Relaxed structures: In2Al2BP5

Biaxial strain was applied to In2Al2BP5 in the (010) plane. Positive strain is tensile. Indices refer to the conventional cell of the ordered crystal (Cm). The atoms and the rest of the lattice relaxed, so that the only stress is the imposed one.

In2Al2BP5 (Cm), relaxed in HSE06 (VASP):
{"group": "Cm", "cell": {"a": 12.622, "b": 3.814, "c": 9.507, "beta": 118.05}, "sites": [["Al", "2a", 0.315, 0.5, 0.2207], ["Al", "2a", 0.3905, 0, 0.5814], ["B", "2a", 0.0996, 0.5, 0.3933], ["In", "2a", 0.0056, 0, 0.0175], ["In", "2a", 0.1902, 0, 0.778], ["P", "2a", 0.1194, 0.5, 0.1985], ["P", "2a", 0.1813, 0, 0.5056], ["P", "2a", 0.2912, 0.5, 0.9618], ["P", "2a", 0.4295, 0, 0.3575], ["P", "2a", 0.4777, 0.5, 0.7357]]}

In2Al2BP5 (Cm), relaxed in PBEsol (VASP):
{"group": "Cm", "cell": {"a": 12.606, "b": 3.809, "c": 9.486, "beta": 118.12}, "sites": [["Al", "2a", 0.3152, 0.5, 0.2211], ["Al", "2a", 0.3903, 0, 0.5812], ["B", "2a", 0.0998, 0.5, 0.394], ["In", "2a", 0.0055, 0, 0.0181], ["In", "2a", 0.19, 0, 0.7767], ["P", "2a", 0.1196, 0.5, 0.1994], ["P", "2a", 0.1808, 0, 0.5042], ["P", "2a", 0.2907, 0.5, 0.9611], ["P", "2a", 0.4303, 0, 0.3579], ["P", "2a", 0.4778, 0.5, 0.7365]]}

In2Al2BP5 (Cm), relaxed in r2SCAN (VASP):
{"group": "Cm", "cell": {"a": 12.632, "b": 3.827, "c": 9.517, "beta": 118.07}, "sites": [["Al", "2a", 0.3151, 0.5, 0.2208], ["Al", "2a", 0.3907, 0, 0.5818], ["B", "2a", 0.0991, 0.5, 0.3927], ["In", "2a", 0.0057, 0, 0.0172], ["In", "2a", 0.1905, 0, 0.7783], ["P", "2a", 0.1194, 0.5, 0.1982], ["P", "2a", 0.1819, 0, 0.5061], ["P", "2a", 0.2912, 0.5, 0.9623], ["P", "2a", 0.4289, 0, 0.3574], ["P", "2a", 0.4775, 0.5, 0.7351]]}

In2Al2BP5 (Cm), -2.4% biaxial strain in the (010) plane, relaxed in HSE06 (VASP):
{"group": "Cm", "cell": {"a": 12.321, "b": 3.881, "c": 9.279, "beta": 118.06}, "sites": [["Al", "2a", 0.1091, 0.5, 0.4168], ["Al", "2a", 0.183, 0, 0.7768], ["B", "2a", 0.4004, 0, 0.6059], ["In", "2a", 0.3082, 0.5, 0.2205], ["In", "2a", 0.4919, 0.5, 0.9803], ["P", "2a", 0.0246, 0, 0.2668], ["P", "2a", 0.0715, 0.5, 0.6437], ["P", "2a", 0.2106, 0, 0.0401], ["P", "2a", 0.3198, 0.5, 0.4967], ["P", "2a", 0.3809, 0, 0.8026]]}

In2Al2BP5 (Cm), -2.4% biaxial strain in the (010) plane, relaxed in PBEsol (VASP):
{"group": "Cm", "cell": {"a": 12.304, "b": 3.881, "c": 9.258, "beta": 118.12}, "sites": [["Al", "2a", 0.3174, 0.5, 0.2238], ["Al", "2a", 0.3907, 0, 0.5834], ["B", "2a", 0.1, 0.5, 0.395], ["In", "2a", 0.0082, 0, 0.0207], ["In", "2a", 0.1917, 0, 0.778], ["P", "2a", 0.1193, 0.5, 0.1983], ["P", "2a", 0.1792, 0, 0.5011], ["P", "2a", 0.2888, 0.5, 0.959], ["P", "2a", 0.4293, 0, 0.3568], ["P", "2a", 0.4754, 0.5, 0.7339]]}

In2Al2BP5 (Cm), -2.4% biaxial strain in the (010) plane, relaxed in r2SCAN (VASP):
{"group": "Cm", "cell": {"a": 12.331, "b": 3.894, "c": 9.288, "beta": 118.08}, "sites": [["Al", "2a", 0.1089, 0.5, 0.4163], ["Al", "2a", 0.183, 0, 0.7767], ["B", "2a", 0.4009, 0, 0.6065], ["In", "2a", 0.3079, 0.5, 0.2202], ["In", "2a", 0.4918, 0.5, 0.9805], ["P", "2a", 0.0248, 0, 0.2674], ["P", "2a", 0.072, 0.5, 0.6437], ["P", "2a", 0.2105, 0, 0.0397], ["P", "2a", 0.3194, 0.5, 0.4962], ["P", "2a", 0.3809, 0, 0.8028]]}

In2Al2BP5 (Cm), -1.2% biaxial strain in the (010) plane, relaxed in HSE06 (VASP):
{"group": "Cm", "cell": {"a": 12.473, "b": 3.845, "c": 9.393, "beta": 118.06}, "sites": [["Al", "2a", 0.3159, 0.5, 0.2219], ["Al", "2a", 0.3907, 0, 0.5822], ["B", "2a", 0.0996, 0.5, 0.3937], ["In", "2a", 0.0067, 0, 0.0185], ["In", "2a", 0.191, 0, 0.7787], ["P", "2a", 0.1192, 0.5, 0.198], ["P", "2a", 0.1809, 0, 0.5046], ["P", "2a", 0.2904, 0.5, 0.9609], ["P", "2a", 0.4291, 0, 0.3569], ["P", "2a", 0.4766, 0.5, 0.7346]]}

In2Al2BP5 (Cm), -1.2% biaxial strain in the (010) plane, relaxed in PBEsol (VASP):
{"group": "Cm", "cell": {"a": 12.455, "b": 3.843, "c": 9.372, "beta": 118.12}, "sites": [["Al", "2a", 0.3161, 0.5, 0.2223], ["Al", "2a", 0.3905, 0, 0.5822], ["B", "2a", 0.0999, 0.5, 0.3945], ["In", "2a", 0.0068, 0, 0.0193], ["In", "2a", 0.1908, 0, 0.7773], ["P", "2a", 0.1194, 0.5, 0.1988], ["P", "2a", 0.1801, 0, 0.5029], ["P", "2a", 0.2898, 0.5, 0.9601], ["P", "2a", 0.4298, 0, 0.3573], ["P", "2a", 0.4767, 0.5, 0.7353]]}

In2Al2BP5 (Cm), -1.2% biaxial strain in the (010) plane, relaxed in r2SCAN (VASP):
{"group": "Cm", "cell": {"a": 12.482, "b": 3.858, "c": 9.402, "beta": 118.08}, "sites": [["Al", "2a", 0.3159, 0.5, 0.222], ["Al", "2a", 0.3909, 0, 0.5826], ["B", "2a", 0.0991, 0.5, 0.3931], ["In", "2a", 0.0068, 0, 0.0183], ["In", "2a", 0.1913, 0, 0.779], ["P", "2a", 0.1193, 0.5, 0.1977], ["P", "2a", 0.1813, 0, 0.5051], ["P", "2a", 0.2904, 0.5, 0.9614], ["P", "2a", 0.4285, 0, 0.3569], ["P", "2a", 0.4764, 0.5, 0.7339]]}

In2Al2BP5 (Cm), +1.2% biaxial strain in the (010) plane, relaxed in HSE06 (VASP):
{"group": "Cm", "cell": {"a": 12.776, "b": 3.786, "c": 9.621, "beta": 118.06}, "sites": [["Al", "2a", 0.3144, 0.5, 0.2197], ["Al", "2a", 0.3903, 0, 0.5808], ["B", "2a", 0.0996, 0.5, 0.393], ["In", "2a", 0.0046, 0, 0.0167], ["In", "2a", 0.1895, 0, 0.7774], ["P", "2a", 0.1195, 0.5, 0.199], ["P", "2a", 0.1817, 0, 0.5064], ["P", "2a", 0.292, 0.5, 0.9625], ["P", "2a", 0.4298, 0, 0.3579], ["P", "2a", 0.4787, 0.5, 0.7366]]}

In2Al2BP5 (Cm), +1.2% biaxial strain in the (010) plane, relaxed in PBEsol (VASP):
{"group": "Cm", "cell": {"a": 12.758, "b": 3.779, "c": 9.6, "beta": 118.12}, "sites": [["Al", "2a", 0.1098, 0.5, 0.4195], ["Al", "2a", 0.1856, 0, 0.78], ["B", "2a", 0.4003, 0, 0.6065], ["In", "2a", 0.3108, 0.5, 0.2238], ["In", "2a", 0.4955, 0.5, 0.9829], ["P", "2a", 0.0211, 0, 0.2625], ["P", "2a", 0.0693, 0.5, 0.6417], ["P", "2a", 0.2085, 0, 0.0381], ["P", "2a", 0.3188, 0.5, 0.4949], ["P", "2a", 0.3803, 0, 0.8001]]}

In2Al2BP5 (Cm), +1.2% biaxial strain in the (010) plane, relaxed in r2SCAN (VASP):
{"group": "Cm", "cell": {"a": 12.786, "b": 3.799, "c": 9.63, "beta": 118.08}, "sites": [["Al", "2a", 0.1095, 0.5, 0.4188], ["Al", "2a", 0.1856, 0, 0.7802], ["B", "2a", 0.4009, 0, 0.6076], ["In", "2a", 0.3103, 0.5, 0.2222], ["In", "2a", 0.4954, 0.5, 0.9835], ["P", "2a", 0.0216, 0, 0.264], ["P", "2a", 0.0708, 0.5, 0.6422], ["P", "2a", 0.208, 0, 0.0371], ["P", "2a", 0.3177, 0.5, 0.493], ["P", "2a", 0.3804, 0, 0.8013]]}

In2Al2BP5 (Cm), +2.4% biaxial strain in the (010) plane, relaxed in HSE06 (VASP):
{"group": "Cm", "cell": {"a": 12.927, "b": 3.762, "c": 9.735, "beta": 118.06}, "sites": [["Al", "2a", 0.3139, 0.5, 0.2189], ["Al", "2a", 0.3902, 0, 0.5803], ["B", "2a", 0.0996, 0.5, 0.3926], ["In", "2a", 0.0037, 0, 0.0161], ["In", "2a", 0.1888, 0, 0.777], ["P", "2a", 0.1197, 0.5, 0.1993], ["P", "2a", 0.1819, 0, 0.507], ["P", "2a", 0.2927, 0.5, 0.9631], ["P", "2a", 0.43, 0, 0.3582], ["P", "2a", 0.4795, 0.5, 0.7374]]}

In2Al2BP5 (Cm), +2.4% biaxial strain in the (010) plane, relaxed in PBEsol (VASP):
{"group": "Cm", "cell": {"a": 12.909, "b": 3.752, "c": 9.714, "beta": 118.12}, "sites": [["Al", "2a", 0.3138, 0.5, 0.2191], ["Al", "2a", 0.39, 0, 0.5799], ["B", "2a", 0.0997, 0.5, 0.3931], ["In", "2a", 0.0035, 0, 0.0164], ["In", "2a", 0.1886, 0, 0.7758], ["P", "2a", 0.1199, 0.5, 0.2003], ["P", "2a", 0.1815, 0, 0.5058], ["P", "2a", 0.2923, 0.5, 0.9626], ["P", "2a", 0.4309, 0, 0.3587], ["P", "2a", 0.4797, 0.5, 0.7383]]}

In2Al2BP5 (Cm), +2.4% biaxial strain in the (010) plane, relaxed in r2SCAN (VASP):
{"group": "Cm", "cell": {"a": 12.937, "b": 3.775, "c": 9.745, "beta": 118.08}, "sites": [["Al", "2a", 0.3139, 0.5, 0.2189], ["Al", "2a", 0.3904, 0, 0.5807], ["B", "2a", 0.0992, 0.5, 0.3921], ["In", "2a", 0.0037, 0, 0.0159], ["In", "2a", 0.1891, 0, 0.7774], ["P", "2a", 0.1198, 0.5, 0.199], ["P", "2a", 0.1825, 0, 0.5076], ["P", "2a", 0.2926, 0.5, 0.9636], ["P", "2a", 0.4294, 0, 0.3581], ["P", "2a", 0.4792, 0.5, 0.7368]]}

In2Al2BP5 (Cm), +2.4% biaxial strain in the (010) plane, other dimensions held, relaxed in HSE06 (VASP):
{"group": "Cm", "cell": {"a": 12.927, "b": 3.814, "c": 9.735, "beta": 118.06}, "sites": [["Al", "2a", 0.3144, 0.5, 0.2192], ["Al", "2a", 0.3905, 0, 0.5812], ["B", "2a", 0.0991, 0.5, 0.3921], ["In", "2a", 0.0043, 0, 0.0168], ["In", "2a", 0.1894, 0, 0.7781], ["P", "2a", 0.1192, 0.5, 0.1987], ["P", "2a", 0.1819, 0, 0.507], ["P", "2a", 0.2925, 0.5, 0.9625], ["P", "2a", 0.4295, 0, 0.3577], ["P", "2a", 0.4793, 0.5, 0.7367]]}

In2Al2BP5 (Cm), +2.4% biaxial strain in the (010) plane, other dimensions held, relaxed in PBEsol (VASP):
{"group": "Cm", "cell": {"a": 12.909, "b": 3.809, "c": 9.714, "beta": 118.12}, "sites": [["Al", "2a", 0.3144, 0.5, 0.2195], ["Al", "2a", 0.3904, 0, 0.5809], ["B", "2a", 0.0992, 0.5, 0.3925], ["In", "2a", 0.0042, 0, 0.0171], ["In", "2a", 0.1893, 0, 0.777], ["P", "2a", 0.1194, 0.5, 0.1996], ["P", "2a", 0.1814, 0, 0.5057], ["P", "2a", 0.292, 0.5, 0.962], ["P", "2a", 0.4304, 0, 0.3581], ["P", "2a", 0.4794, 0.5, 0.7375]]}

In2Al2BP5 (Cm), +2.4% biaxial strain in the (010) plane, other dimensions held, relaxed in r2SCAN (VASP):
{"group": "Cm", "cell": {"a": 12.937, "b": 3.827, "c": 9.745, "beta": 118.08}, "sites": [["Al", "2a", 0.3144, 0.5, 0.2193], ["Al", "2a", 0.3907, 0, 0.5815], ["B", "2a", 0.0987, 0.5, 0.3915], ["In", "2a", 0.0043, 0, 0.0165], ["In", "2a", 0.1897, 0, 0.7785], ["P", "2a", 0.1193, 0.5, 0.1985], ["P", "2a", 0.1825, 0, 0.5076], ["P", "2a", 0.2924, 0.5, 0.963], ["P", "2a", 0.429, 0, 0.3576], ["P", "2a", 0.479, 0.5, 0.7361]]}
